Relaxed structures from a DFT study of vanadium (V, which isn't a vacancy) on Al's site in AlN (P63mc)

They can include metastable forms and reference structures, such as a clean host or a free molecule. Learned potentials proposed many of the starting structures, and made any amorphous part.

A periodic cell (Al31N32V, charge -3, net moment 5 μB), relaxed in HSE06:
64
Lattice="7.7677 2.6908 -4.9791 -1.5535 8.0724 -4.9791 7.7677 2.6908 4.9791" pbc="T T T"
N 4.639 9.844 -8.025
N 7.791 9.833 -8.02
Al 3.083 8.974 -7.438
Al 6.211 8.964 -7.449
N 7.755 6.451 -5.711
N 4.621 6.3 -5.574
N 6.199 8.968 -5.56
N 9.358 8.943 -5.547
N 3.094 8.978 -5.544
N 10.915 11.64 -5.547
Al 4.723 4.498 -4.977
Al 6.233 7.114 -4.977
Al 9.284 7.094 -4.963
Al -0.05 7.242 -4.962
Al 3.078 7.192 -4.97
Al 7.784 9.825 -4.989
Al 4.648 9.852 -4.978
Al 10.877 9.864 -4.967
Al 12.48 12.629 -4.963
V 7.773 4.48 -4.697
N 1.571 4.484 -3.101
N 4.637 4.482 -3.061
N 3.11 7.173 -3.065
N 6.204 7.196 -3.062
N 12.399 7.203 -3.105
N 7.762 9.842 -3.107
N 4.67 9.851 -3.101
N 10.856 9.877 -3.067
N 13.943 9.877 -3.105
N 10.915 4.48 -3.041
N 9.329 7.205 -3.046
N 7.774 4.481 -2.572
Al 3.096 3.581 -2.489
Al 6.203 3.578 -2.474
Al 9.344 3.574 -2.469
Al 1.567 6.248 -2.46
Al 4.67 6.272 -2.493
Al 7.77 6.293 -2.473
Al 10.877 6.283 -2.471
Al 3.14 8.972 -2.46
Al 6.213 8.982 -2.489
Al 9.305 8.987 -2.459
Al 12.412 8.978 -2.485
N 1.7 0.811 -0.738
N 13.826 6.202 -0.732
N 3.112 3.592 -0.601
N 6.152 3.555 -0.552
N 4.661 6.278 -0.596
N 7.764 6.348 -0.552
N 10.867 6.291 -0.582
N 6.212 8.962 -0.601
N 9.306 8.975 -0.566
N 9.4 3.541 -0.549
Al 7.775 4.48 -0.18
Al 3.024 1.802 0.017
Al 4.64 4.483 -0.005
Al 10.918 4.49 -0.009
Al 6.204 7.193 -0.005
Al 9.327 7.193 0.001
N 7.763 4.487 1.791
N 10.892 4.501 1.871
Al 6.216 3.599 2.438
Al 9.311 3.593 2.433
Al 7.758 6.27 2.439

A periodic cell (Al31N32V, charge +2), relaxed in DD-RSH-CAM:
64
Lattice="7.7677 2.6908 -4.9791 -1.5535 8.0724 -4.9791 7.7677 2.6908 4.9791" pbc="T T T"
N 7.764 9.864 -8.051
N 4.658 9.861 -8.048
Al 6.214 8.962 -7.453
N 4.653 6.282 -5.562
N 3.095 8.97 -5.559
N 6.217 8.958 -5.556
N 9.311 8.962 -5.56
N 10.875 11.672 -5.559
N 7.769 6.201 -5.533
Al 4.62 4.521 -4.951
V 7.765 4.484 -4.984
Al 3.095 7.181 -4.963
Al 6.162 7.192 -4.95
Al 4.66 9.863 -4.976
Al 7.764 9.862 -4.97
Al 10.872 9.867 -4.969
Al 9.37 7.198 -4.949
Al 12.433 12.502 -4.949
N 7.765 4.486 -3.183
N 1.545 4.481 -3.067
N 4.655 4.486 -3.071
N 10.874 4.488 -3.072
N 3.104 7.177 -3.066
N 6.209 7.178 -3.071
N 9.324 7.179 -3.068
N 12.434 7.172 -3.064
N 4.659 9.875 -3.067
N 7.764 9.875 -3.062
N 10.874 9.866 -3.072
N 13.987 9.862 -3.064
Al 3.099 3.586 -2.482
Al 6.163 3.558 -2.479
Al 9.37 3.559 -2.478
Al 1.558 6.275 -2.48
Al 4.652 6.282 -2.47
Al 7.767 6.337 -2.479
Al 10.881 6.281 -2.474
Al 3.112 8.967 -2.48
Al 6.211 8.976 -2.482
Al 9.325 8.981 -2.48
Al 12.424 8.971 -2.486
Al 10.866 11.65 -2.48
N 1.485 0.936 -0.554
N 3.112 3.592 -0.582
N 6.222 3.588 -0.599
N 9.319 3.588 -0.597
N 4.658 6.279 -0.577
N 7.771 6.271 -0.599
N 10.885 6.281 -0.577
N 14.048 6.315 -0.554
N 6.212 8.962 -0.582
N 9.313 8.978 -0.58
Al 3.147 1.829 0.028
Al 4.668 4.494 0.006
Al 7.77 4.483 -0.012
Al 10.875 4.489 0.009
Al 6.209 7.164 0.006
Al 9.323 7.177 0.004
Al 7.757 9.814 0.028
N 7.765 4.485 1.892
N 10.865 4.482 1.917
Al 6.218 3.591 2.435
Al 9.314 3.591 2.437
Al 7.766 6.273 2.435

A periodic cell (Al31N32V, charge +1, net moment 1 μB), relaxed in DD-RSH-CAM:
64
Lattice="7.7677 2.6908 -4.9791 -1.5535 8.0724 -4.9791 7.7677 2.6908 4.9791" pbc="T T T"
N 7.765 9.866 -8.051
N 4.655 9.864 -8.044
Al 3.101 8.964 -7.455
Al 6.212 8.968 -7.457
N 4.661 6.281 -5.556
N 7.781 6.269 -5.567
N 3.105 8.968 -5.555
N 6.214 8.967 -5.558
N 9.319 8.97 -5.559
N 10.87 11.661 -5.556
Al 4.624 4.504 -4.952
V 7.754 4.473 -5.01
Al 0 7.151 -4.961
Al 3.103 7.177 -4.965
Al 6.197 7.186 -4.962
Al 9.346 7.194 -4.954
Al 4.66 9.863 -4.97
Al 7.766 9.864 -4.972
Al 10.872 9.866 -4.966
Al 12.423 12.516 -4.954
N 1.55 4.487 -3.069
N 4.653 4.487 -3.063
N 7.756 4.481 -3.11
N 10.871 4.486 -3.062
N 3.104 7.177 -3.067
N 6.209 7.179 -3.071
N 9.318 7.175 -3.064
N 12.427 7.175 -3.063
N 4.656 9.869 -3.065
N 7.766 9.867 -3.069
N 10.871 9.867 -3.067
N 13.977 9.869 -3.07
Al 3.1 3.587 -2.476
Al 6.187 3.573 -2.47
Al 9.333 3.574 -2.477
Al 1.555 6.279 -2.479
Al 4.654 6.283 -2.474
Al 7.761 6.3 -2.479
Al 10.874 6.28 -2.474
Al 3.106 8.966 -2.476
Al 6.212 8.974 -2.481
Al 9.322 8.972 -2.479
Al 12.423 8.972 -2.48
N 1.552 0.917 -0.577
N 3.109 3.59 -0.576
N 6.216 3.588 -0.578
N 9.316 3.588 -0.583
N 4.658 6.279 -0.577
N 7.768 6.275 -0.584
N 10.872 6.278 -0.576
N 13.974 6.28 -0.556
N 6.215 8.968 -0.58
N 9.318 8.973 -0.579
Al 3.136 1.811 0.027
Al 4.661 4.491 0.012
Al 7.766 4.485 0.009
Al 10.871 4.486 0.01
Al 6.21 7.17 0.008
Al 9.32 7.178 0.008
N 7.762 4.484 1.925
N 10.869 4.485 1.913
Al 6.203 3.583 2.472
Al 9.325 3.583 2.462
Al 7.764 6.29 2.465

A periodic cell (Al31N32V, net moment 2 μB), relaxed in DD-RSH-CAM:
64
Lattice="7.7677 2.6908 -4.9791 -1.5535 8.0724 -4.9791 7.7677 2.6908 4.9791" pbc="T T T"
N 4.659 9.872 -8.052
N 7.769 9.867 -8.049
Al 3.11 8.97 -7.463
Al 6.212 8.975 -7.461
N 4.666 6.275 -5.556
N 7.765 6.361 -5.588
N 3.124 8.967 -5.565
N 6.211 8.986 -5.564
N 9.331 8.979 -5.565
N 10.871 11.646 -5.567
V 7.765 4.485 -5.022
Al 0.019 7.159 -4.971
Al 3.108 7.175 -4.976
Al 6.207 7.201 -4.97
Al 9.324 7.196 -4.972
Al 4.662 9.868 -4.973
Al 7.771 9.861 -4.975
Al 10.874 9.867 -4.97
Al 12.411 12.544 -4.972
N 1.557 4.487 -3.079
N 4.657 4.485 -3.067
N 10.874 4.482 -3.069
N 3.107 7.174 -3.078
N 6.212 7.177 -3.069
N 9.315 7.174 -3.073
N 12.414 7.181 -3.076
N 4.659 9.862 -3.078
N 7.766 9.857 -3.079
N 10.872 9.867 -3.07
N 13.97 9.875 -3.078
N 7.765 4.485 -3.023
Al -0.004 3.614 -2.497
Al 3.104 3.587 -2.48
Al 6.211 3.589 -2.467
Al 9.32 3.588 -2.467
Al 1.557 6.278 -2.484
Al 4.659 6.279 -2.482
Al 7.764 6.279 -2.467
Al 10.867 6.277 -2.481
Al 3.109 8.964 -2.485
Al 6.212 8.971 -2.481
Al 9.322 8.966 -2.483
Al 12.426 8.971 -2.479
N 1.625 0.855 -0.609
N 3.101 3.582 -0.578
N 6.203 3.589 -0.564
N 9.326 3.585 -0.564
N 13.907 6.239 -0.609
N 4.658 6.279 -0.583
N 7.761 6.285 -0.565
N 10.859 6.272 -0.584
N 6.215 8.976 -0.579
N 9.332 8.956 -0.585
Al 3.13 1.784 0.009
Al 4.65 4.489 0.007
Al 7.765 4.484 0.007
Al 10.881 4.482 0.005
Al 6.206 7.181 0.005
Al 9.32 7.172 0.005
Al 12.402 7.168 0.01
N 7.765 4.486 1.937
N 10.882 4.489 1.901
Al 6.189 3.578 2.482
Al 9.342 3.574 2.482

A periodic cell (Al31N32V, charge -1, net moment 3 μB), relaxed in DD-RSH-CAM:
64
Lattice="7.7677 2.6908 -4.9791 -1.5535 8.0724 -4.9791 7.7677 2.6908 4.9791" pbc="T T T"
N 4.657 9.873 -8.054
N 7.775 9.86 -8.042
Al 3.112 8.974 -7.456
Al 6.21 8.977 -7.458
N 4.66 6.278 -5.563
N 7.756 6.47 -5.629
N 3.142 8.968 -5.562
N 6.203 9.004 -5.566
N 9.344 8.985 -5.561
N 10.872 11.631 -5.561
V 7.755 4.49 -5.037
Al 0.028 7.159 -4.97
Al 3.109 7.174 -4.98
Al 6.214 7.196 -4.974
Al 9.31 7.192 -4.98
Al 4.666 9.874 -4.969
Al 7.774 9.855 -4.977
Al 10.876 9.864 -4.966
Al 12.406 12.557 -4.98
N 1.563 4.49 -3.084
N 4.654 4.486 -3.065
N 10.884 4.48 -3.063
N 3.107 7.174 -3.08
N 6.21 7.179 -3.065
N 9.312 7.175 -3.075
N 12.403 7.189 -3.09
N 7.768 9.849 -3.084
N 4.66 9.854 -3.083
N 10.868 9.869 -3.067
N 13.958 9.88 -3.09
N 7.773 4.48 -2.922
Al -0.008 3.627 -2.493
Al 3.105 3.586 -2.483
Al 6.221 3.599 -2.467
Al 9.318 3.589 -2.462
Al 1.56 6.275 -2.477
Al 4.661 6.278 -2.487
Al 7.761 6.264 -2.468
Al 10.865 6.277 -2.479
Al 3.113 8.964 -2.477
Al 6.213 8.971 -2.483
Al 9.319 8.962 -2.477
Al 12.424 8.971 -2.48
N 1.72 0.801 -0.632
N 3.1 3.583 -0.582
N 6.196 3.591 -0.553
N 9.335 3.579 -0.551
N 13.809 6.192 -0.649
N 4.657 6.28 -0.588
N 7.754 6.292 -0.554
N 10.838 6.27 -0.588
N 9.34 8.939 -0.583
N 6.214 8.978 -0.581
Al 3.134 1.777 0.008
Al 4.645 4.488 0.002
Al 7.767 4.485 0.003
Al 10.887 4.484 0.001
Al 6.202 7.186 0.002
Al 9.316 7.166 0.009
Al 12.409 7.164 0.005
N 7.765 4.485 1.944
N 10.89 4.492 1.894
Al 6.176 3.574 2.486
Al 9.352 3.57 2.494

A periodic cell (Al31N32V, charge -2, net moment 4 μB), relaxed in DD-RSH-CAM:
64
Lattice="7.7677 2.6908 -4.9791 -1.5535 8.0724 -4.9791 7.7677 2.6908 4.9791" pbc="T T T"
N 4.646 9.872 -8.047
N 7.773 9.855 -8.039
Al 6.2 8.981 -7.46
Al 3.096 8.981 -7.44
N 7.702 6.513 -5.671
N 4.635 6.292 -5.564
N 6.179 9.012 -5.569
N 9.345 8.952 -5.553
N 10.887 11.628 -5.554
N 3.104 8.987 -5.544
Al 9.294 7.09 -4.963
Al 3.084 7.19 -4.976
Al 6.19 7.205 -4.985
Al 7.776 9.833 -4.991
Al 4.637 9.878 -4.962
Al 10.87 9.856 -4.966
Al 12.431 12.585 -4.978
V 7.942 4.548 -4.947
N 1.563 4.487 -3.09
N 4.658 4.489 -3.082
N 3.104 7.173 -3.073
N 6.206 7.181 -3.071
N 12.408 7.194 -3.083
N 7.764 9.83 -3.112
N 4.663 9.857 -3.077
N 10.861 9.876 -3.063
N 13.941 9.887 -3.102
N 10.899 4.475 -3.035
N 9.32 7.187 -3.046
N 7.753 4.479 -2.805
Al 3.11 3.59 -2.496
Al 6.208 3.592 -2.458
Al 9.317 3.595 -2.46
Al 1.558 6.263 -2.464
Al 4.661 6.274 -2.495
Al 7.768 6.271 -2.465
Al 10.867 6.275 -2.476
Al 3.12 8.964 -2.467
Al 6.214 8.972 -2.488
Al 9.313 8.968 -2.471
Al 12.414 8.977 -2.478
N 1.747 0.719 -0.714
N 3.14 3.608 -0.617
N 13.853 6.211 -0.646
N 4.659 6.281 -0.594
N 10.861 6.27 -0.583
N 9.337 8.928 -0.575
N 6.21 8.962 -0.592
N 6.186 3.586 -0.546
N 9.351 3.565 -0.545
N 7.76 6.304 -0.549
Al 3.023 1.814 0.02
Al 4.652 4.493 0.006
Al 7.768 4.481 -0.034
Al 10.9 4.477 -0.005
Al 6.2 7.184 -0.002
Al 9.328 7.164 0.007
Al 12.443 7.17 -0.01
Al 7.777 9.842 0.001
N 7.771 4.489 1.903
N 10.89 4.496 1.878
Al 6.201 3.588 2.505
Al 9.347 3.555 2.451
Al 7.746 6.312 2.471

A periodic cell (Al31N32V, charge -3, net moment 5 μB), relaxed in DD-RSH-CAM:
64
Lattice="7.7677 2.6908 -4.9791 -1.5535 8.0724 -4.9791 7.7677 2.6908 4.9791" pbc="T T T"
N 4.637 9.847 -8.023
N 7.793 9.835 -8.018
Al 6.21 8.967 -7.45
Al 3.083 8.975 -7.437
N 7.753 6.463 -5.708
N 4.62 6.301 -5.576
N 6.198 8.974 -5.561
N 9.359 8.944 -5.546
N 3.096 8.98 -5.543
N 10.915 11.639 -5.546
Al 4.717 4.497 -4.981
Al 6.23 7.119 -4.981
Al 9.287 7.091 -4.963
Al -0.053 7.242 -4.962
Al 3.076 7.193 -4.971
Al 7.785 9.827 -4.989
Al 4.647 9.853 -4.976
Al 10.877 9.864 -4.967
Al 12.484 12.628 -4.963
V 7.781 4.474 -4.726
N 1.573 4.484 -3.099
N 4.643 4.481 -3.064
N 3.112 7.172 -3.066
N 6.208 7.191 -3.064
N 12.397 7.203 -3.106
N 4.67 9.849 -3.1
N 7.761 9.841 -3.11
N 10.855 9.877 -3.067
N 13.942 9.878 -3.105
N 10.914 4.478 -3.039
N 9.326 7.205 -3.044
N 7.769 4.484 -2.588
Al 3.1 3.582 -2.491
Al 6.204 3.577 -2.465
Al 9.341 3.576 -2.465
Al 1.567 6.249 -2.458
Al 4.671 6.271 -2.493
Al 7.771 6.293 -2.464
Al 10.874 6.282 -2.471
Al 3.139 8.971 -2.459
Al 6.214 8.977 -2.492
Al 9.304 8.987 -2.458
Al 12.411 8.978 -2.486
N 1.716 0.802 -0.745
N 13.814 6.198 -0.731
N 3.116 3.594 -0.604
N 4.661 6.277 -0.596
N 10.861 6.289 -0.582
N 6.212 8.957 -0.604
N 9.306 8.973 -0.564
N 9.396 3.544 -0.55
N 6.155 3.557 -0.55
N 7.764 6.345 -0.549
Al 7.775 4.48 -0.169
Al 3.023 1.805 0.017
Al 4.641 4.483 -0.004
Al 10.917 4.489 -0.01
Al 6.205 7.192 -0.004
Al 9.325 7.193 0.004
N 7.762 4.487 1.802
N 10.893 4.502 1.869
Al 6.212 3.596 2.444
Al 9.315 3.591 2.432
Al 7.759 6.275 2.445

A periodic cell (Al31N32V, charge -4, net moment 4 μB), relaxed in DD-RSH-CAM:
64
Lattice="7.7677 2.6908 -4.9791 -1.5535 8.0724 -4.9791 7.7677 2.6908 4.9791" pbc="T T T"
N 7.78 9.846 -8.015
N 4.634 9.852 -8.02
Al 3.067 8.98 -7.456
Al 6.204 8.978 -7.465
N 7.763 6.408 -5.623
N 3.193 8.981 -5.571
N 6.231 8.989 -5.578
N 9.368 8.959 -5.569
N 4.62 6.308 -5.545
N 10.886 11.626 -5.538
V 7.767 4.138 -5.097
Al 9.308 7.147 -4.983
Al -0.1 7.241 -4.966
Al 3.062 7.211 -4.976
Al 6.227 7.177 -4.976
Al 4.696 9.878 -4.984
Al 7.803 9.856 -4.999
Al 10.887 9.862 -4.955
Al 12.5 12.615 -4.957
Al 4.539 4.512 -4.943
N 1.558 4.507 -3.078
N 3.098 7.192 -3.07
N 6.199 7.226 -3.08
N 9.341 7.176 -3.085
N 12.444 7.188 -3.071
N 4.627 9.837 -3.128
N 7.823 9.826 -3.142
N 10.877 9.862 -3.055
N 13.953 9.875 -3.065
N 4.615 4.517 -3.047
N 10.911 4.508 -3.034
N 7.761 4.514 -2.88
Al -0.007 3.598 -2.485
Al 3.085 3.567 -2.474
Al 6.21 3.6 -2.524
Al 9.316 3.602 -2.522
Al 1.562 6.277 -2.476
Al 4.668 6.309 -2.483
Al 7.755 6.305 -2.52
Al 10.907 6.296 -2.458
Al 12.432 8.95 -2.463
Al 9.317 8.966 -2.474
Al 3.127 8.989 -2.447
Al 6.222 9.114 -2.426
N 1.952 0.807 -0.592
N 3.133 3.599 -0.575
N 6.195 3.581 -0.611
N 9.362 3.565 -0.613
N 13.581 6.188 -0.6
N 4.654 6.258 -0.582
N 7.745 6.322 -0.63
N 10.765 6.287 -0.572
N 6.197 8.842 -0.561
N 9.303 8.954 -0.577
Al 7.782 4.509 -0.13
Al 3.222 1.821 0.046
Al 4.681 4.478 0.035
Al 10.881 4.485 0.021
Al 6.204 7.126 0.023
Al 9.26 7.188 0.008
N 7.766 4.62 1.705
N 10.851 4.491 1.899
Al 6.438 3.523 2.621
Al 9.12 3.522 2.619
